Relaxed structures: Ag3Cu3P2S8

In Ag3Cu3P2S8, one Cu atom in 6 (site 2 of 3) was replaced by Co, Zn or Hg. All runs used one cell of 32 atoms, in which the atoms and the lattice relaxed.

Ag3Cu3P2S8 (P1), relaxed in r2SCAN:
32
Lattice="-6.2083 6.3651 -0.0042 -6.3179 -6.3683 0.0013 -6.2143 0.0567 7.6993" pbc="T T T"
S -10.022 0.201 0.001
S -3.759 0.203 0.003
P -9.413 2.21 0.006
P -3.15 2.211 0.008
S -7.422 -4.062 0.104
S -7.368 2.305 0.101
S -10.275 -3.161 1.659
S -10.22 3.206 1.656
Cu -6.266 -3.261 1.89
Cu -9.431 -1 1.892
Cu -3.168 -0.998 1.894
Cu -6.211 3.106 1.888
S -7.145 -1.161 2.134
S -7.09 5.206 2.131
S -13.18 1.832 3.65
S -6.917 1.834 3.651
Ag -9.511 -4.445 3.777
S -10.547 -0.389 3.817
S -4.284 -0.388 3.818
P -12.627 -0.144 3.78
P -6.364 -0.143 3.782
Ag -9.456 1.922 3.774
S -13.429 -0.939 5.506
S -7.166 -0.937 5.507
Ag -12.473 -3.311 5.692
Ag -12.418 3.056 5.689
Cu -15.709 -0.871 5.777
Cu -9.446 -0.87 5.778
S -10.01 -3.132 5.978
S -9.956 3.235 5.975
Ag -12.48 0.05 7.691
Ag -6.217 0.052 7.693

Co substituting for Cu (site 2 of 3) in Ag3Cu3P2S8 (P1), 1 in 6, spin-polarized, relaxed in r2SCAN:
32
Lattice="-6.1696 6.3312 -0.0112 -6.2987 -6.354 -0.0463 -6.1524 0.0707 7.7199" pbc="T T T"
S -9.903 0.146 0.018
P -9.35 2.188 0.004
P -3.116 2.207 0.031
S -7.367 -4.097 0.087
S -7.306 2.308 0.087
S -10.214 -3.185 1.656
S -10.146 3.168 1.657
Cu -3.119 -1.008 1.828
Cu -6.233 -3.243 1.856
Cu -9.37 -1.04 1.934
Cu -6.175 3.092 1.894
S -7.086 -1.138 2.086
S -7.009 5.211 2.091
S -13.107 1.83 3.618
P -12.581 -0.157 3.732
P -6.325 -0.144 3.748
S -6.87 1.834 3.664
Ag -9.473 -4.43 3.841
S -10.498 -0.392 3.821
S -4.22 -0.388 3.751
Ag -9.42 1.934 3.855
S -13.465 -0.951 5.436
S -7.106 -0.971 5.47
Ag -12.425 -3.281 5.671
Co -15.772 -0.777 5.711
Ag -12.276 2.965 5.664
Cu -9.379 -0.855 5.777
S -9.959 -3.111 6.007
S -9.845 3.308 6.028
Ag -12.414 0.04 7.551
Ag -6.079 0.032 7.582
S -9.906 0.277 7.694

Co substituting for Cu (site 2 of 3) in Ag3Cu3P2S8 (P1), 1 in 6, spin-polarized, relaxed in PBEsol:
32
Lattice="-6.0999 6.274 -0.0051 -6.2322 -6.3013 -0.0615 -6.0788 0.0811 7.577" pbc="T T T"
S -9.788 0.087 -0.004
P -9.256 2.157 -0.002
P -3.086 2.18 0.041
S -7.259 -4.121 0.077
S -7.206 2.295 0.079
S -10.099 -3.177 1.68
S -10.037 3.141 1.667
Cu -6.173 -3.2 1.809
Cu -3.069 -1.014 1.783
Cu -9.263 -1.061 1.89
Cu -6.11 3.071 1.883
S -7.003 -1.115 1.984
S -6.914 5.177 1.998
P -12.448 -0.142 3.647
S -12.992 1.848 3.558
S -6.818 1.847 3.63
S -4.124 -0.394 3.687
S -10.353 -0.343 3.735
P -6.251 -0.137 3.669
Ag -9.373 -4.442 3.815
Ag -9.319 1.937 3.817
S -7.032 -1.003 5.38
S -13.369 -0.946 5.357
Ag -12.306 -3.201 5.577
Co -15.597 -0.763 5.597
Ag -12.101 2.935 5.553
Cu -9.27 -0.846 5.657
S -9.876 -3.057 5.852
S -9.728 3.35 5.894
Ag -5.958 0.035 7.365
Ag -12.279 0.093 7.368
S -9.824 0.259 7.544

Co substituting for Cu (site 2 of 3) in Ag3Cu3P2S8 (P1), 1 in 6, spin-polarized, relaxed in HSE06:
32
Lattice="-6.2262 6.4096 -0.0165 -6.3242 -6.4012 -0.0123 -6.2111 0.0628 7.787" pbc="T T T"
S -9.995 0.22 0.032
P -9.428 2.231 0.005
P -3.155 2.238 0.014
S -7.437 -4.1 0.097
S -7.389 2.348 0.081
S -10.259 -3.205 1.664
S -10.205 3.207 1.654
Cu -3.144 -0.997 1.839
Cu -6.268 -3.288 1.905
Cu -6.226 3.107 1.918
Cu -9.436 -1.007 1.955
S -7.119 -1.139 2.149
S -7.06 5.267 2.142
S -13.188 1.83 3.685
S -6.915 1.822 3.713
S -4.285 -0.375 3.785
P -12.66 -0.148 3.801
P -6.363 -0.147 3.797
Ag -9.507 -4.463 3.856
S -10.594 -0.381 3.875
Ag -9.475 1.938 3.854
S -7.123 -0.961 5.523
S -13.519 -0.939 5.499
Ag -12.41 3.045 5.733
Ag -12.525 -3.289 5.754
Cu -9.437 -0.868 5.845
Co -15.873 -0.784 5.786
S -10.033 -3.17 6.084
S -9.942 3.299 6.081
Ag -12.533 0.077 7.682
Ag -6.183 0.066 7.726
S -9.998 0.317 7.76

Zn substituting for Cu (site 2 of 3) in Ag3Cu3P2S8 (P1), 1 in 6, spin-polarized, relaxed in r2SCAN:
32
Lattice="-6.3987 6.381 -0.04 -6.4133 -6.2895 -0.0066 -6.33 0.0866 7.674" pbc="T T T"
S -10.274 0.239 -0.024
S -3.853 0.172 0.038
P -3.256 2.174 0.048
S -7.618 2.374 0.019
S -7.628 -3.958 0.113
Ag -6.363 0.133 0.19
S -10.516 3.31 1.523
S -10.541 -3.151 1.68
Cu -6.396 -3.14 1.876
Cu -9.723 -1.003 1.87
Cu -3.011 -0.987 1.913
Cu -6.405 3.073 1.855
S -7.149 5.25 2.044
S -7.445 -1.11 2.118
S -13.416 1.935 3.63
S -7.301 1.947 3.609
Ag -9.591 -4.453 3.691
P -12.839 -0.035 3.717
P -6.636 -0.023 3.742
Ag -9.813 2.104 3.668
S -4.065 -0.487 3.815
S -10.761 -0.266 3.784
S -13.479 -0.86 5.53
S -7.468 -0.835 5.476
Ag -12.684 -3.378 5.647
Ag -12.703 3.31 5.638
Zn -15.809 -0.787 5.695
Cu -9.737 -0.859 5.755
S -10.22 -3.133 5.882
S -10.226 3.241 5.998
Ag -6.316 0.156 7.518
P -15.995 2.366 7.603

Zn substituting for Cu (site 2 of 3) in Ag3Cu3P2S8 (P1), 1 in 6, spin-polarized, relaxed in PBEsol:
32
Lattice="-6.3217 6.3473 -0.0274 -6.3307 -6.2508 0.004 -6.2645 0.0897 7.5613" pbc="T T T"
S -3.835 0.145 0.033
S -10.178 0.218 0.006
P -3.222 2.152 0.047
S -7.493 2.355 0.024
S -7.5 -3.942 0.115
Ag -6.301 0.153 0.185
S -10.384 3.31 1.557
S -10.406 -3.129 1.711
Cu -6.327 3.059 1.846
Cu -6.312 -3.115 1.866
Cu -9.591 -1.008 1.855
Cu -2.979 -0.982 1.853
S -7.068 5.212 1.982
S -7.335 -1.1 2.07
S -13.294 1.949 3.597
S -7.237 1.961 3.579
Ag -9.705 2.095 3.644
Ag -9.484 -4.447 3.666
S -4.04 -0.481 3.738
S -10.597 -0.234 3.737
P -12.685 -0.021 3.673
P -6.518 -0.003 3.704
S -7.363 -0.848 5.432
S -13.304 -0.86 5.498
Ag -12.546 -3.314 5.578
Zn -15.616 -0.771 5.641
Ag -12.566 3.29 5.56
Cu -9.61 -0.872 5.676
S -10.116 -3.107 5.769
S -10.13 3.241 5.883
Ag -6.263 0.178 7.423
P -15.814 2.35 7.513

Zn substituting for Cu (site 2 of 3) in Ag3Cu3P2S8 (P1), 1 in 6, spin-polarized, relaxed in HSE06:
32
Lattice="-6.4319 6.4394 -0.0416 -6.4474 -6.3479 0.0003 -6.3666 0.082 7.7316" pbc="T T T"
S -3.883 0.227 0.032
P -3.279 2.21 0.039
S -7.679 2.398 0.019
S -7.689 -3.991 0.102
Ag -6.413 0.155 0.199
S -10.545 3.313 1.524
S -10.562 -3.186 1.679
Cu -6.427 -3.184 1.895
Cu -9.763 -0.99 1.883
Cu -3.03 -0.979 1.926
Cu -6.431 3.079 1.893
S -7.169 5.298 2.086
S -7.457 -1.109 2.154
Ag -9.643 -4.52 3.719
P -12.907 -0.045 3.749
S -13.49 1.914 3.663
S -7.323 1.917 3.658
Ag -9.845 2.095 3.698
S -4.117 -0.486 3.848
S -10.845 -0.263 3.817
P -6.661 -0.046 3.78
S -13.556 -0.864 5.55
S -7.472 -0.863 5.508
Ag -12.77 -3.377 5.687
Zn -15.909 -0.793 5.732
Ag -12.794 3.301 5.676
Cu -9.774 -0.863 5.806
S -10.28 -3.18 5.95
S -10.288 3.269 6.056
Ag -6.385 0.161 7.599
S -16.7 0.365 7.693
P -16.086 2.382 7.657

Hg substituting for Cu (site 2 of 3) in Ag3Cu3P2S8 (P1), 1 in 6, spin-polarized, relaxed in r2SCAN (doubtful: the result may have an error that comes from the set-up or the analysis):
32
Lattice="-6.348 6.4438 0.0577 -6.3768 -6.3666 -0.0965 -6.2912 0.1924 7.7547" pbc="T T T"
P -3.235 2.235 0.021
S -7.561 -4 0.07
P -9.636 2.348 0.139
S -7.571 2.362 0.158
S -10.417 0.428 0.326
S -10.453 -3.186 1.62
S -10.41 3.423 1.736
Cu -3.115 -0.916 1.819
Cu -6.354 -3.214 1.882
Cu -9.606 -1.065 1.907
Cu -6.351 3.186 1.912
S -7.349 -1.146 2.029
S -7.171 5.316 2.215
S -4.528 -0.294 3.602
S -7.14 1.889 3.637
P -6.568 -0.091 3.656
S -13.315 1.893 3.712
Ag -9.558 -4.376 3.764
S -10.578 -0.21 3.777
P -12.665 -0.079 3.764
Ag -9.674 2.193 3.922
S -7.299 -0.928 5.423
S -13.172 -1.025 5.508
Ag -12.556 -3.593 5.642
Cu -9.573 -0.779 5.773
Hg -15.634 -0.077 5.76
Ag -12.613 3.155 5.777
S -10.155 -3.025 6.039
S -10.149 3.437 6.108
Ag -6.464 0.2 7.55
Ag -12.648 0.287 7.718
S -10.101 0.411 7.704

Hg substituting for Cu (site 2 of 3) in Ag3Cu3P2S8 (P1), 1 in 6, spin-polarized, relaxed in PBEsol:
32
Lattice="-6.3163 6.3647 0.0036 -6.3647 -6.3075 -0.0523 -6.263 0.1232 7.5814" pbc="T T T"
P -3.241 2.164 0.006
S -7.544 -3.976 0.067
Ag -6.293 0.142 0.101
P -9.595 2.28 0.057
S -7.522 2.325 0.084
S -10.347 0.324 0.191
S -10.44 -3.187 1.653
S -10.399 3.359 1.656
Cu -9.599 -1.089 1.818
Cu -6.328 3.116 1.845
Cu -6.343 -3.198 1.854
Cu -3.103 -0.922 1.878
S -7.362 -1.17 1.956
S -7.146 5.232 2.084
S -4.47 -0.323 3.639
P -6.578 -0.091 3.592
S -13.296 1.886 3.621
S -7.161 1.9 3.561
Ag -9.497 -4.467 3.66
S -10.52 -0.215 3.675
P -12.61 -0.078 3.666
Ag -9.64 2.13 3.734
S -7.316 -0.92 5.372
Ag -12.519 -3.525 5.546
S -13.03 -0.999 5.472
Cu -9.573 -0.873 5.64
Hg -15.491 -0.365 5.579
Ag -12.566 3.183 5.613
S -10.118 -3.102 5.82
S -10.135 3.301 5.905
Ag -6.389 0.18 7.439
S -10.078 0.264 7.565

Hg substituting for Cu (site 2 of 3) in Ag3Cu3P2S8 (P1), 1 in 6, spin-polarized, relaxed in HSE06:
32
Lattice="-6.4152 6.5085 0.0265 -6.4379 -6.4242 -0.0495 -6.3646 0.1496 7.7902" pbc="T T T"
P -3.28 2.242 0.008
S -7.673 -4.035 0.078
Ag -6.408 0.134 0.055
P -9.74 2.371 0.106
S -7.682 2.389 0.129
S -10.498 0.457 0.269
S -10.531 -3.244 1.64
S -10.5 3.437 1.704
Cu -6.413 -3.272 1.922
Cu -9.701 -1.07 1.904
Cu -3.14 -0.925 1.855
Cu -6.407 3.179 1.915
S -7.416 -1.158 2.076
S -7.218 5.355 2.236
S -4.621 -0.306 3.662
P -6.654 -0.109 3.698
S -13.445 1.87 3.747
S -7.218 1.864 3.658
Ag -9.629 -4.492 3.781
S -10.715 -0.207 3.783
P -12.783 -0.084 3.804
Ag -9.761 2.183 3.889
S -7.377 -0.929 5.458
S -13.26 -1.003 5.565
Ag -12.72 -3.576 5.696
Cu -9.696 -0.821 5.799
Hg -15.784 -0.223 5.776
Ag -12.783 3.222 5.802
S -10.272 -3.124 6.087
S -10.284 3.376 6.128
Ag -6.541 0.197 7.657
S -10.217 0.395 7.762
